InBi2 (P6/mmm)

This crystal was derived from TlBi2 (P6/mmm) by replacing Tl by In.

How was it computed?
Structure relaxed by PBEsol in the program GPAW. Relaxed separately: PBEsol+SOC (VASP), the machine-learned potential SevenNet-0 and r2SCAN+D3(BJ) (VASP).

Computing times, on virtual CPUs of a shared Intel Xeon server
Method | k-points | One run
PBEsol (GPAW) | 7×7×11 | 43 s on 2 CPUs
PBEsol+SOC (VASP) | 7×7×11 | not given
r2SCAN+D3(BJ) (VASP) | 7×7×11 | not given
SevenNet-0 | n/a | under 1 s on 1 CPU
One run is the wall time to compute the 3-atom cell from scratch, at fixed geometry with those k-points, plus any analysis of its bands, orbitals and charges, which differs between methods.

A machine-learned potential finds that this structure, once disturbed, distorts and gains at least 10 meV per atom. PBEsol: This metal's shear constants change too much with the k-mesh or smearing to give. The Fermi velocity is from interpolated bands, which at times puts it 10 to 20% too low. The density of states is a broadened average over interpolated bands, and can be 20% or more from the value at the Fermi level itself.

What does the calculation predict?
Property | PBEsol | PBEsol+SOC | SevenNet-0 | r2SCAN+D3(BJ)
Formation energy (eV/atom) | 0.031 | 0.016 | 0.013 | n/a
Volume per atom (Å³) | 29.88 | 30.49 | 31.34 | 30.56
Bulk modulus (GPa) | 50 | n/a | 41 | 48
Density of states at E_F (states/eV per atom) | 0.51 | 0.49 | n/a | 0.49
Mean Fermi velocity (10⁵ m/s) | 10.4 | 9.1 | n/a | 10.9

It has no band gap in PBEsol, and the states at the Fermi level are mainly Bi p. With 10×10×14 k-points in place of 7×7×11, PBEsol gives a mean Fermi velocity of 11.4 × 10⁵ m/s.

What is known of its stability?
At 0 K, SevenNet-0 finds a vibration that is very soft or unstable. In PBEsol it is unstable against its elements.

Where are the atoms?
The crystal is hexagonal (P6/mmm). Its primitive cell in POSCAR format:
InBi2
1.0
5.6052 0 0
-2.8026 4.8543 0
0 0 3.2944
In Bi
1 2
Direct
0 0 0
0.6667 0.3333 0.5
0.3333 0.6667 0.5